Computed properties of Au4AgAl (C2/m)

Au4AgAl was derived from Au4AgIn (C2/m) by replacing In by Sn, then replacing Sn by Al.

We optimised the atoms and lattice with plane-wave r2SCAN in VASP, keeping the symmetry. For comparison we relaxed it with PBEsol (VASP).

Computing times, on virtual CPUs of a shared Intel Xeon server
Method | k-points | One run
r2SCAN (VASP) | 9×9×8 | 5.3 min on 2 CPUs
PBEsol (VASP) | 9×9×8 | 2.5 min on 1 CPU
One run is the wall time to compute the 6-atom cell from scratch, at fixed geometry with those k-points, plus any analysis of its bands, orbitals and charges, which differs between methods.

The density of states is a broadened average over interpolated bands, and can be 20% or more from the value at the Fermi level itself.

The crystal is monoclinic (C2/m). Its primitive cell in extended XYZ format, in Å:
6
Lattice="2.4188 -4.5034 0.0903 2.4188 4.5034 0.0903 -1.2726 0 4.638" pbc="T T T"
Ag 0 0 0
Al 1.782 0 2.409
Au 2.419 -1.427 0.09
Au 2.419 1.427 0.09
Au 1.782 -3.036 2.409
Au 1.782 3.036 2.409

Method | Formation energy (eV/atom) | Volume per atom (Å³) | Density of states at E_F (states/eV per atom)
r2SCAN | −0.154 | 17.01 | 0.28
PBEsol | −0.181 | 16.55 | 0.31

It has no band gap in r2SCAN, and the states at the Fermi level are mainly Au d and Au p. The machine-learned potential PET-MAD-S 1.6 has no result, as it relaxes the crystal to another structure.